Relaxed structures: Pd3SeS5

Biaxial strain was applied to Pd3SeS5 in the (0001) plane. Positive strain is tensile. The atoms and the rest of the lattice relaxed, so that the only stress is the imposed one.

Pd3SeS5 (R3), -2% biaxial strain in the (0001) plane, relaxed in r2SCAN+D3(BJ) (VASP):
{"group": "R3", "cell": {"a": 6.085, "c": 15.068}, "sites": [["Pd", "9b", 0.0044, 0.6706, 0.3343], ["S", "3a", 0, 0, 0.2514], ["S", "3a", 0, 0, 0.5839], ["S", "9b", 0.0005, 0.3292, 0.0844], ["Se", "3a", 0, 0, 0.9087]]}

Pd3SeS5 (R3), -2% biaxial strain in the (0001) plane, relaxed in rev-vdW-DF2 (VASP):
{"group": "R3", "cell": {"a": 6.141, "c": 14.399}, "sites": [["Pd", "9b", 0.0051, 0.6711, 0.3344], ["S", "3a", 0, 0, 0.247], ["S", "3a", 0, 0, 0.5793], ["S", "9b", 0.0004, 0.3289, 0.0887], ["Se", "3a", 0, 0, 0.9045]]}

Pd3SeS5 (R3), -1% biaxial strain in the (0001) plane, relaxed in r2SCAN+D3(BJ) (VASP):
{"group": "R3", "cell": {"a": 6.147, "c": 14.672}, "sites": [["Pd", "9b", 0.0046, 0.6708, 0.3343], ["S", "3a", 0, 0, 0.2503], ["S", "3a", 0, 0, 0.5828], ["S", "9b", 0.0004, 0.3291, 0.0854], ["Se", "3a", 0, 0, 0.9079]]}

Pd3SeS5 (R3), -1% biaxial strain in the (0001) plane, relaxed in rev-vdW-DF2 (VASP):
{"group": "R3", "cell": {"a": 6.203, "c": 14.193}, "sites": [["Pd", "9b", 0.0051, 0.6712, 0.3344], ["S", "3a", 0, 0, 0.2471], ["S", "3a", 0, 0, 0.5795], ["S", "9b", 0.0003, 0.3288, 0.0885], ["Se", "3a", 0, 0, 0.9048]]}

Pd3SeS5 (R3), +1% biaxial strain in the (0001) plane, relaxed in r2SCAN+D3(BJ) (VASP):
{"group": "R3", "cell": {"a": 6.271, "c": 14.123}, "sites": [["Pd", "9b", 0.0047, 0.6709, 0.3343], ["S", "3a", 0, 0, 0.2496], ["S", "3a", 0, 0, 0.5821], ["S", "9b", 0.0001, 0.3289, 0.086], ["Se", "3a", 0, 0, 0.9074]]}

Pd3SeS5 (R3), +1% biaxial strain in the (0001) plane, relaxed in rev-vdW-DF2 (VASP):
{"group": "R3", "cell": {"a": 6.329, "c": 13.814}, "sites": [["Pd", "9b", 0.0051, 0.6713, 0.3344], ["S", "3a", 0, 0, 0.2475], ["S", "3a", 0, 0, 0.58], ["S", "9b", 0.0001, 0.3286, 0.088], ["Se", "3a", 0, 0, 0.9055]]}

Pd3SeS5 (R3), +2% biaxial strain in the (0001) plane, relaxed in r2SCAN+D3(BJ) (VASP):
{"group": "R3", "cell": {"a": 6.333, "c": 13.899}, "sites": [["Pd", "9b", 0.0047, 0.671, 0.3343], ["S", "3a", 0, 0, 0.2495], ["S", "3a", 0, 0, 0.582], ["S", "9b", 0, 0.3289, 0.086], ["Se", "3a", 0, 0, 0.9075]]}

Pd3SeS5 (R3), +2% biaxial strain in the (0001) plane, relaxed in rev-vdW-DF2 (VASP):
{"group": "R3", "cell": {"a": 6.391, "c": 13.638}, "sites": [["Pd", "9b", 0.0051, 0.6713, 0.3344], ["S", "3a", 0, 0, 0.2477], ["S", "3a", 0, 0, 0.5803], ["S", "9b", 0.0001, 0.3286, 0.0877], ["Se", "3a", 0, 0, 0.9058]]}

Pd3SeS5 (R3), +2% biaxial strain in the (0001) plane, other dimensions held, relaxed in r2SCAN+D3(BJ) (VASP):
{"group": "R3", "cell": {"a": 6.333, "c": 14.373}, "sites": [["Pd", "9b", 0.0045, 0.6708, 0.3343], ["S", "3a", 0, 0, 0.2521], ["S", "3a", 0, 0, 0.5847], ["S", "9b", 0, 0.3289, 0.0835], ["Se", "3a", 0, 0, 0.9098]]}

Pd3SeS5 (R3), +2% biaxial strain in the (0001) plane, other dimensions held, relaxed in rev-vdW-DF2 (VASP):
{"group": "R3", "cell": {"a": 6.391, "c": 13.998}, "sites": [["Pd", "9b", 0.0049, 0.6712, 0.3344], ["S", "3a", 0, 0, 0.2496], ["S", "3a", 0, 0, 0.5822], ["S", "9b", 0.0047, 0.3379, 0.7526], ["Se", "3a", 0, 0, 0.9072]]}
